W2CSi (R-3m)

This crystal was modelled from Ta2CSi (R-3m; itself made from TaC by substitution) by replacing Ta by W.

How was it computed?
Quantum ESPRESSO relaxed the cell in PBEsol, with GBRV 1.5 ultrasoft PBEsol pseudopotentials, cutoffs of 50 Ry for the orbitals and 400 Ry for the density, and Gaussian smearing of 0.1 eV. A copy was also relaxed with the machine-learned potential PET-OMAD-S, r2SCAN (VASP) and revPBE (VASP).

Computing times, on virtual CPUs of a shared server
Method | k-points | One run
PBEsol (Quantum ESPRESSO) | 13×13×13 | 94 s on 2 CPUs
revPBE (VASP) | 13×13×13 | not given
r2SCAN (VASP) | 13×13×13 | not given
PET-OMAD-S | n/a | under 1 s on 1 CPU
One run is the wall time to compute the 4-atom cell from scratch, at fixed geometry with those k-points, plus any analysis of its bands, orbitals and charges, which differs between methods.

A machine-learned potential finds that this structure, once disturbed, distorts and gains at least 22 meV per atom. The density of states is a broadened average over interpolated bands, and can be 20% or more from the value at the Fermi level itself. The formation energy's elemental references include diamond-cubic C. The Fermi velocity is from interpolated bands, which at times puts it 10 to 20% too low.

Where are the atoms?
data_W2CSi
_symmetry_space_group_name_H-M 'R-3m'
_symmetry_Int_Tables_number 166
_cell_length_a 2.943
_cell_length_b 2.943
_cell_length_c 20.185
_cell_angle_alpha 90
_cell_angle_beta 90
_cell_angle_gamma 120
loop_
_atom_site_label
_atom_site_fract_x
_atom_site_fract_y
_atom_site_fract_z
C1 0 0 0.5
Si1 0 0 0
W1 0 0 0.2288

What does the calculation predict?
Property | PBEsol | PET-OMAD-S | r2SCAN | revPBE
Formation energy (eV/atom) | 0.044 | 0.011 | 0.154 | 0.106
Volume per atom (Å³) | 12.61 | 12.49 | 12.55 | 13.02
Density of states at E_F (states/eV per atom) | 0.62 | n/a | 0.49 | 0.66
Mean Fermi velocity (10⁵ m/s) | 5.2 | n/a | 5.3 | 4.9

It has no band gap in PBEsol, and the states at the Fermi level are mainly W d.

What is known of its stability?
At 0 K, PET-OMAD-S finds it unstable against strain. In PBEsol it is unstable against its elements.